Relaxed structures: Ca2Ni3CuSi2

Films of Ca2Ni3CuSi2 with (11-20) faces were cut to different thicknesses. Each has the bulk's composition, and bare surfaces. The in-plane lattice was held at the bulk's, and all atoms relaxed.

The (11-20) surface of Ca2Ni3CuSi2 (P3m1), 4.0 Å film, relaxed in r2SCAN:
16
Lattice="9.8963 0 0 0 6.8958 0 0 0 14.9839" pbc="T T F"
Cu 2.06 1.082 6.381
Ni 7.89 1.15 6.47
Ca 0.005 3.541 6.514
Ni 7.118 3.513 6.467
Ca 5.06 1.124 6.65
Ni 2.892 3.43 6.557
Si 2.542 5.664 6.647
Si 7.513 5.781 6.693
Si 2.542 2.216 8.337
Si 7.513 2.334 8.29
Ca 5.06 4.572 8.334
Ni 2.892 6.878 8.427
Ca 0.005 0.093 8.47
Ni 7.118 0.065 8.517
Ni 7.89 4.598 8.514
Cu 2.06 4.53 8.603

The (11-20) surface of Ca2Ni3CuSi2 (P3m1), 4.0 Å film, relaxed in PBEsol:
16
Lattice="9.7895 0 0 0 6.8718 0 0 0 14.9839" pbc="T T F"
Cu 2.015 1.082 6.385
Ni 7.829 1.143 6.472
Ca 0.007 3.515 6.526
Ni 7.02 3.497 6.471
Ni 2.882 3.421 6.555
Si 2.512 5.65 6.642
Ca 5.004 1.131 6.657
Si 7.433 5.758 6.687
Si 2.512 2.214 8.342
Si 7.433 2.322 8.296
Ca 5.004 4.567 8.327
Ni 2.882 6.857 8.429
Ca 0.007 0.079 8.458
Ni 7.02 0.061 8.513
Ni 7.829 4.579 8.511
Cu 2.015 4.517 8.599

The (11-20) surface of Ca2Ni3CuSi2 (P3m1), 6.0 Å film, relaxed in r2SCAN:
24
Lattice="9.8963 0 0 0 6.8958 0 0 0 16.9678" pbc="T T F"
Ca 0.023 3.531 6.275
Ca 5.016 1.114 6.445
Cu 2.141 1.107 6.472
Si 2.578 5.697 6.534
Ni 7.809 1.15 6.585
Ni 2.823 3.44 6.604
Ni 7.167 3.494 6.594
Si 7.509 5.766 6.597
Ca 0.003 0.055 8.484
Si 2.699 2.242 8.484
Si 7.498 2.318 8.484
Cu 1.901 4.589 8.484
Ca 5.015 4.589 8.484
Ni 8.04 4.626 8.484
Ni 2.958 6.838 8.484
Ni 6.994 6.895 8.484
Ni 7.809 1.15 10.382
Ni 2.823 3.44 10.364
Ni 7.167 3.494 10.374
Si 2.578 5.697 10.434
Si 7.509 5.766 10.37
Cu 2.141 1.107 10.495
Ca 5.016 1.114 10.523
Ca 0.023 3.531 10.693

The (11-20) surface of Ca2Ni3CuSi2 (P3m1), 6.0 Å film, relaxed in PBEsol:
24
Lattice="9.7895 0 0 0 6.8718 0 0 0 16.9678" pbc="T T F"
Ca 0.018 3.493 6.309
Cu 2.098 1.101 6.475
Ca 4.967 1.131 6.469
Si 2.561 5.678 6.542
Ni 7.754 1.148 6.584
Ni 2.811 3.428 6.602
Ni 7.058 3.48 6.594
Si 7.429 5.745 6.605
Ni 6.901 0.005 8.484
Ca 0.001 0.059 8.484
Si 2.653 2.241 8.484
Si 7.42 2.311 8.484
Cu 1.86 4.572 8.484
Ca 4.961 4.57 8.484
Ni 7.976 4.605 8.484
Ni 2.943 6.818 8.484
Ni 7.754 1.148 10.384
Ni 2.811 3.428 10.366
Ni 7.058 3.48 10.374
Si 2.561 5.678 10.426
Si 7.429 5.745 10.362
Cu 2.098 1.101 10.493
Ca 4.967 1.131 10.499
Ca 0.018 3.493 10.659

The (11-20) surface of Ca2Ni3CuSi2 (P3m1), 7.9 Å film, relaxed in r2SCAN:
32
Lattice="9.8963 0 0 0 6.8958 0 0 0 18.9517" pbc="T T F"
Ca 0.048 3.555 6.283
Cu 2.155 1.096 6.432
Ca 5.004 1.119 6.446
Si 2.57 5.684 6.531
Ni 7.778 1.142 6.581
Ni 2.806 3.436 6.569
Ni 7.202 3.486 6.585
Si 7.489 5.761 6.61
Ca 0.014 0.028 8.356
Si 2.668 2.278 8.449
Ca 4.997 4.597 8.381
Ni 7.031 0.006 8.536
Si 7.5 2.31 8.494
Cu 2.03 4.594 8.549
Ni 7.959 4.615 8.531
Ni 2.911 6.866 8.485
Cu 2.03 1.146 10.402
Ni 7.959 1.167 10.421
Ni 7.031 3.454 10.415
Ni 2.911 3.418 10.467
Si 2.668 5.726 10.503
Si 7.5 5.758 10.458
Ca 4.997 1.149 10.571
Ca 0.014 3.476 10.596
Si 7.489 2.314 12.342
Ni 7.202 0.038 12.366
Si 2.57 2.236 12.421
Ni 7.778 4.59 12.37
Ni 2.806 6.883 12.382
Cu 2.155 4.544 12.519
Ca 5.004 4.566 12.506
Ca 0.048 0.107 12.669

The (11-20) surface of Ca2Ni3CuSi2 (P3m1), 7.9 Å film, relaxed in PBEsol:
32
Lattice="9.7895 0 0 0 6.8718 0 0 0 18.9517" pbc="T T F"
Ca 0.042 3.522 6.335
Cu 2.109 1.096 6.438
Ca 4.956 1.128 6.483
Si 2.547 5.668 6.535
Ni 7.721 1.137 6.585
Ni 2.801 3.424 6.57
Ni 7.094 3.474 6.589
Si 7.409 5.741 6.618
Ca 0.013 0.028 8.365
Ca 4.944 4.578 8.387
Ni 6.936 0.006 8.54
Si 2.639 2.272 8.458
Si 7.418 2.302 8.495
Cu 1.987 4.577 8.547
Ni 7.891 4.596 8.534
Ni 2.899 6.845 8.486
Cu 1.987 1.141 10.404
Ni 7.891 1.16 10.417
Ni 6.936 3.442 10.412
Ni 2.899 3.409 10.465
Si 2.639 5.708 10.494
Si 7.418 5.738 10.457
Ca 4.944 1.143 10.564
Ca 0.013 3.464 10.587
Si 7.409 2.305 12.334
Ni 7.094 0.038 12.363
Si 2.547 2.232 12.417
Ni 7.721 4.573 12.367
Ni 2.801 6.86 12.381
Cu 2.109 4.532 12.514
Ca 4.956 4.563 12.469
Ca 0.042 0.086 12.617

The (11-20) surface of Ca2Ni3CuSi2 (P3m1), 9.9 Å film, relaxed in r2SCAN:
40
Lattice="9.8963 0 0 0 6.8958 0 0 0 20.9356" pbc="T T F"
Ca 0.015 3.553 6.285
Cu 2.144 1.11 6.451
Ca 5.015 1.121 6.456
Si 2.544 5.691 6.526
Ni 7.787 1.141 6.58
Ni 2.796 3.435 6.574
Ni 7.175 3.481 6.585
Si 7.48 5.76 6.628
Ca 0.017 0.028 8.366
Ca 5.003 4.6 8.393
Si 2.685 2.279 8.484
Si 7.496 2.307 8.49
Cu 2.025 4.592 8.526
Ni 7.931 4.606 8.544
Ni 2.911 6.872 8.473
Ni 7.062 0.008 8.554
Cu 2.082 1.126 10.468
Ca 5.011 1.147 10.468
Ni 7.934 1.172 10.468
Ca 0.015 3.437 10.468
Ni 2.899 3.442 10.468
Ni 7.067 3.44 10.468
Si 2.712 5.743 10.468
Si 7.509 5.751 10.468
Ni 7.062 0.008 12.382
Si 7.496 2.307 12.446
Cu 2.025 4.592 12.41
Ni 7.931 4.606 12.391
Si 2.685 2.279 12.452
Ca 5.003 4.6 12.543
Ni 2.911 6.872 12.463
Ca 0.017 0.028 12.57
Si 7.48 5.76 14.308
Ni 7.787 1.141 14.355
Ni 2.796 3.435 14.362
Ni 7.175 3.481 14.351
Si 2.544 5.691 14.41
Cu 2.144 1.11 14.485
Ca 5.015 1.121 14.479
Ca 0.015 3.553 14.65

The (11-20) surface of Ca2Ni3CuSi2 (P3m1), 9.9 Å film, relaxed in PBEsol:
40
Lattice="9.7895 0 0 0 6.8718 0 0 0 20.9356" pbc="T T F"
Ca 0.015 3.519 6.348
Cu 2.099 1.109 6.463
Ca 4.965 1.13 6.502
Si 2.518 5.674 6.536
Ni 7.732 1.138 6.591
Ni 2.796 3.425 6.58
Ni 7.071 3.469 6.594
Si 7.402 5.739 6.638
Ca 0.014 0.027 8.389
Ca 4.952 4.58 8.41
Si 2.657 2.273 8.491
Si 7.411 2.3 8.498
Cu 1.985 4.576 8.53
Ni 2.898 6.849 8.478
Ni 6.962 0.008 8.559
Ni 7.865 4.588 8.551
Cu 2.043 1.123 10.468
Ca 4.954 1.144 10.468
Ni 7.86 1.166 10.468
Ca 0.014 3.424 10.468
Ni 2.88 3.433 10.468
Ni 6.966 3.429 10.468
Si 2.686 5.725 10.468
Si 7.422 5.73 10.468
Ni 6.962 0.008 12.377
Si 2.657 2.273 12.445
Si 7.411 2.3 12.438
Cu 1.985 4.576 12.406
Ni 7.865 4.588 12.385
Ca 0.014 0.027 12.546
Ca 4.952 4.58 12.525
Ni 2.898 6.849 12.458
Ni 7.732 1.138 14.345
Ni 7.071 3.469 14.342
Si 7.402 5.739 14.297
Ca 4.965 1.13 14.433
Ni 2.796 3.425 14.356
Si 2.518 5.674 14.399
Cu 2.099 1.109 14.473
Ca 0.015 3.519 14.588
